Computed properties of Ir2NiRu5Cu4 (Cm)

This crystal was modelled from CoNi3Cu2 (P-3m1) by replacing Co by Ir, then replacing 83.3% of the Ni by Ru in an ordered pattern.

How was it computed?
The geometry is from PBEsol (our DFT code, 420 eV cutoff) under symmetry constraints. Values from the hybrid HSE06 (our DFT code) and the machine-learned potential MACE-MPA-0 follow a separate relaxation.

Computing times, on virtual CPUs of a shared AMD EPYC server
Method | k-points | One run
PBEsol (our DFT code) | 8×8×6 | 3.6 min on 1 CPU
r2SCAN (VASP) | 8×8×6 | not given
HSE06 (our DFT code) | 8×8×6 | 2.4 min on 16 CPUs
MACE-MPA-0 | n/a | under 1 s on 1 CPU
One run is the wall time to compute the 12-atom cell from scratch, at fixed geometry with those k-points, plus any analysis of its bands, orbitals and charges, which differs between methods.

The properties listed below are for a state with no moment on Ni. HSE06 tends to make a metal's bands too wide and its moments too large, so a GGA is often nearer to measurement. The density of states is a broadened average over interpolated bands, and can be 20% or more from the value at the Fermi level itself.

Where are the atoms?
The crystal is monoclinic (Cm). Its primitive cell in POSCAR format:
Ir2NiRu5Cu4
1.0
5.2521 0 0
-2.626 4.5814 0.0103
0 0.0148 6.3788
Ir Ru Ni Cu
2 5 1 4
Direct
0.3341 0.6683 0.3315
0.6686 0.3372 0.6682
0.1648 0.8346 0.6612
0.8331 0.1633 0.3383
0.1658 0.3316 0.6621
0.6698 0.8346 0.6612
0.3301 0.1633 0.3383
0.8335 0.6671 0.333
0.9985 0.997 0.0032
0.5 0 0.9961
0.9983 0.5016 0.0035
0.5033 0.5016 0.0035

What does the calculation predict?
Formation energy (eV/atom): PBEsol gives 0.149, HSE06 gives 0.200, MACE-MPA-0 gives 0.125
Volume per atom (Å³): PBEsol gives 12.79, HSE06 gives 12.94, MACE-MPA-0 gives 13.32
Bulk modulus (GPa): MACE-MPA-0 gives 230
Density of states within 0.4 eV of E_F (states/eV per atom): PBEsol gives 0.98, HSE06 gives 0.68

It has no band gap in PBEsol. It has none in HSE06 either.

What is known of its stability?
At 0 K, MACE-MPA-0 finds no imaginary vibration in a supercell of 48 atoms. In PBEsol it is unstable against its elements.